Cu2SnSiAs4 (I-42m)

This crystal was modelled from Zn2SnSiAs4 (I-42m) by replacing Zn by Cu.

Our DFT code relaxed the cell in r2SCAN, with our DFT code's soft PAW datasets, plane waves to 500 eV, Gaussian smearing of 0.1 eV. A copy was also relaxed with the hybrid HSE06 (our DFT code), PBEsol (our DFT code) and the machine-learned potential PET-OMAD-S.

Computing times, on virtual CPUs of a shared AMD EPYC server
Method | k-points | One run
r2SCAN (our DFT code) | 8×8×8 | 2.1 min on 1 CPU
PBEsol (our DFT code) | 8×8×8 | 89 s on 1 CPU
mTASK (VASP) | 8×8×8 | not given
HSE06 (our DFT code) | 8×8×8 | 69 s on 16 CPUs
HISS (our DFT code) | 8×8×8 | 88 s on 16 CPUs
PET-OMAD-S | n/a | under 1 s on 1 CPU
One run is the wall time to compute the 8-atom cell from scratch, at fixed geometry with those k-points, plus any analysis of its bands, orbitals and charges, which differs between methods.

HSE06 tends to make a metal's bands too wide and its moments too large, so a GGA is often nearer to measurement. The density of states is a broadened average over interpolated bands, and can be 20% or more from the value at the Fermi level itself.

The crystal is tetragonal, I-42m (No. 121), with a = 5.467 Å, c = 11.743 Å. Its sites are Si 2b (0, 0, 1/2); Cu 4d (0, 1/2, 1/4); As 8i (0.269, 0.269, 0.1332); Sn 2a (0, 0, 0).

Property | Method and value
Formation energy (eV/atom) | r2SCAN gives −0.051, HSE06 gives −0.026, PBEsol gives 0.016, PET-OMAD-S gives 0.022
Volume per atom (Å³) | r2SCAN gives 21.93, HSE06 gives 22.10, PBEsol gives 21.65, PET-OMAD-S gives 21.73
Bulk modulus (GPa) | PBEsol gives 76, PET-OMAD-S gives 73
Density of states within 0.4 eV of E_F (states/eV per atom) | r2SCAN gives 0.37, HSE06 gives 0.27, PBEsol gives 0.38
Shear modulus (GPa) | PBEsol gives 25, PET-OMAD-S gives 20
Debye temperature from elasticity (K) | PBEsol gives 257, PET-OMAD-S gives 229

It has no band gap in r2SCAN, and the states at the Fermi level are mainly As p and Cu d. It has none in HSE06 or HISS either.

At 0 K, r2SCAN finds no imaginary vibration at the zone centre.